Computed properties of ZrPdS4 (P2/m)

ZrPdS4 was modelled from ZrPdTe4 (P2/m; itself made from PdTe2 by substitution) by replacing Te by S.

How was it computed?
rev-vdW-DF2: plane-wave DFT (VASP), gave the structure
HSE06: hybrid DFT (VASP), at the rev-vdW-DF2 geometry

Computing times, on virtual CPUs of a shared server
Method | k-points | One run
rev-vdW-DF2 (VASP) | 6×9×6 | 2.9 min on 2 CPUs
revTPSS (VASP) | 6×9×6 | 9.2 min on 2 CPUs
HSE06 (VASP) | 3×5×3 | 11 min on 4 CPUs
One run is the wall time to compute the 6-atom cell from scratch, at fixed geometry with those k-points, plus any analysis of its bands, orbitals and charges, which differs between methods.

A machine-learned potential finds that this structure, once disturbed, distorts and gains at least 6 meV per atom. The formation energy's elemental references include the S8 molecule.

Where are the atoms?
The crystal is monoclinic (P2/m). Its primitive cell in JSON:
{"lattice_angstrom": [[5.6403, 0.0, -0.0942], [0.0, 3.6201, 0.0], [-0.1397, 0.0, 5.9062]], "species": ["Zr", "Pd", "S", "S", "S", "S"], "fractional": [[0.0, 0.5, 0.5], [0.0, 0.0, 0.0], [0.2484, 0.5, 0.1478], [0.7326, 0.0, 0.3188], [0.2674, 0.0, 0.6812], [0.7516, 0.5, 0.8522]]}

Zr has 6 S at 2.55 to 2.56 Å; Pd has 6 S at 2.43 to 2.46 Å.

What does the calculation predict?
Property | Method and value
Band gap (eV) | rev-vdW-DF2 gives 0.08, HSE06 gives 0.63
Formation energy (eV/atom) | rev-vdW-DF2 gives −0.934
Volume per atom (Å³) | rev-vdW-DF2 gives 20.09